Relaxed structures: LiMgCl2Br

One point defect at a time was put into LiMgCl2Br: Li vacancy; Mg vacancy. The perfect cell has 30 atoms. Its lattice was held, and the atoms relaxed.

LiMgCl2Br (P21/m), relaxed in r2SCAN:
{"group": "P2_1/m", "cell": {"a": 6.504, "b": 3.792, "c": 9.448, "beta": 104.86}, "sites": [["Br", "2e", 0.4845, 0.25, 0.67], ["Cl", "2e", 0.0093, 0.75, 0.6634], ["Cl", "2e", 0.2752, 0.25, 0.9847], ["Li", "2e", 0.187, 0.75, 0.454], ["Mg", "2e", 0.3642, 0.75, 0.8358]]}

LiMgCl2Br (P21/m), relaxed in PBEsol:
{"group": "P2_1/m", "cell": {"a": 6.483, "b": 3.753, "c": 9.373, "beta": 105.15}, "sites": [["Br", "2e", 0.4792, 0.25, 0.6666], ["Cl", "2e", 0.005, 0.75, 0.6634], ["Cl", "2e", 0.2747, 0.25, 0.9866], ["Li", "2e", 0.1902, 0.75, 0.4604], ["Mg", "2e", 0.3617, 0.75, 0.8356]]}

A neutral Li vacancy in LiMgCl2Br (P21/m), 30-atom cell, spin-polarized, relaxed in r2SCAN:
29
Lattice="6.4976 -3.7915 -0.2777 -4.467 0 -8.9495 6.4976 7.583 -0.2777" pbc="T T T"
Cl 6.738 2.827 -9.303
Cl 0.206 -0.949 -9.053
Cl 0.236 2.836 -9.047
Mg 5.882 0.935 -7.927
Mg 5.858 4.732 -7.908
Mg -0.671 0.926 -7.668
Cl 7.729 4.79 -6.397
Br 4.663 6.631 -6.36
Br 4.738 -0.939 -6.341
Br 4.704 2.803 -6.343
Cl 1.164 0.995 -6.091
Cl 1.294 4.733 -6.111
Li 8.784 2.922 -5.448
Li 2.323 2.811 -5.08
Li 6.194 0.971 -4.404
Li 6.319 4.824 -4.428
Li -0.201 0.867 -4.081
Cl 7.226 -0.937 -3.376
Cl 7.261 2.855 -3.4
Br 3.826 -2.862 -3.166
Br 3.788 0.96 -3.182
Br 3.826 4.72 -3.196
Cl 0.606 -0.961 -2.899
Mg 9.215 2.833 -1.896
Mg 2.672 -0.954 -1.649
Mg 2.703 2.841 -1.62
Cl 8.336 0.939 -0.492
Cl 8.34 4.709 -0.481
Cl 1.816 0.964 -0.212

A neutral Li vacancy in LiMgCl2Br (P21/m), 30-atom cell, spin-polarized, relaxed in PBEsol (doubtful):
29
Lattice="6.4764 -3.7531 -0.2893 -4.4326 0 -8.8579 6.4764 7.5061 -0.2893" pbc="T T T"
Cl 6.735 2.793 -9.246
Cl 0.226 -0.936 -8.988
Cl 0.265 2.822 -8.984
Mg 5.874 0.921 -7.856
Mg 5.881 4.685 -7.851
Mg -0.61 0.943 -7.582
Cl 7.757 4.733 -6.364
Br 4.755 -0.929 -6.262
Br 4.729 2.783 -6.255
Br 4.713 6.569 -6.255
Cl 1.259 0.932 -6.061
Cl 1.326 4.681 -6.056
Li 8.783 2.887 -5.345
Li 2.326 2.758 -5.009
Li 6.31 4.784 -4.454
Li 6.165 0.951 -4.44
Li -0.197 0.851 -4.136
Cl 7.188 -0.936 -3.373
Cl 7.21 2.824 -3.381
Br 3.771 -2.833 -3.174
Br 3.758 0.959 -3.181
Br 3.79 4.683 -3.203
Cl 0.562 -0.938 -2.857
Mg 9.163 2.811 -1.888
Mg 2.64 -0.937 -1.632
Mg 2.676 2.812 -1.603
Cl 8.289 0.933 -0.491
Cl 8.3 4.67 -0.464
Cl 1.81 0.957 -0.182

A neutral Mg vacancy in LiMgCl2Br (P21/m), 30-atom cell, relaxed in r2SCAN:
29
Lattice="6.4976 -3.7915 -0.2777 -4.467 0 -8.9495 6.4976 7.583 -0.2777" pbc="T T T"
Cl 6.805 2.781 -9.195
Cl 0.405 -0.953 -9.13
Cl 3.895 4.188 -8.608
Mg 5.921 0.742 -8.003
Mg 6.185 4.938 -8.011
Mg -0.666 0.826 -7.861
Br 4.761 -1.089 -6.519
Br 4.131 2.791 -6.397
Br 4.744 6.6 -6.381
Cl 1.244 0.799 -6.272
Cl 7.587 1.136 -6.258
Cl 7.689 4.601 -6.203
Li 1.603 2.787 -5.273
Li 9.119 2.999 -5.136
Li 2.251 -1.045 -4.929
Br 4.093 1.481 -4.292
Li -0.515 0.701 -4.222
Li 6.619 1.092 -4.084
Li 6.272 4.942 -4.11
Cl 7.186 -1.012 -3.405
Br 3.763 -2.876 -3.178
Cl 0.8 -0.794 -3.134
Br 3.73 4.808 -3.149
Cl 7.203 3.014 -3.029
Mg 9.305 2.919 -1.787
Mg 2.569 2.91 -1.565
Cl 8.345 0.944 -0.444
Cl 1.931 0.977 -0.406
Cl 4.775 2.821 -0.26

A neutral Mg vacancy in LiMgCl2Br (P21/m), 30-atom cell, relaxed in PBEsol:
29
Lattice="6.4764 -3.7531 -0.2893 -4.4326 0 -8.8579 6.4764 7.5061 -0.2893" pbc="T T T"
Cl 6.795 2.762 -9.13
Cl 3.882 4.135 -8.513
Mg 5.896 0.746 -7.931
Mg 6.186 4.893 -7.936
Mg -0.634 0.822 -7.782
Br 4.788 -1.086 -6.433
Br 4.118 2.769 -6.38
Br 4.761 6.512 -6.299
Cl 1.271 0.765 -6.208
Cl 7.586 1.141 -6.215
Cl 7.714 4.564 -6.161
Li 1.612 2.757 -5.218
Li 9.07 2.947 -5.073
Li 2.291 -1.042 -4.822
Br 4.071 1.462 -4.256
Li -0.479 0.696 -4.21
Li 6.243 4.926 -4.168
Li 6.585 1.079 -4.067
Cl 7.152 -1.016 -3.387
Br 3.763 -2.837 -3.178
Br 3.712 4.757 -3.156
Cl 0.804 -0.787 -3.076
Cl 7.177 3.009 -3.039
Mg 9.272 2.887 -1.806
Mg 2.585 2.864 -1.582
Cl 8.305 0.933 -0.472
Cl 1.917 0.964 -0.39
Cl 4.766 2.802 -0.272
Cl 4.841 -0.943 -0.217
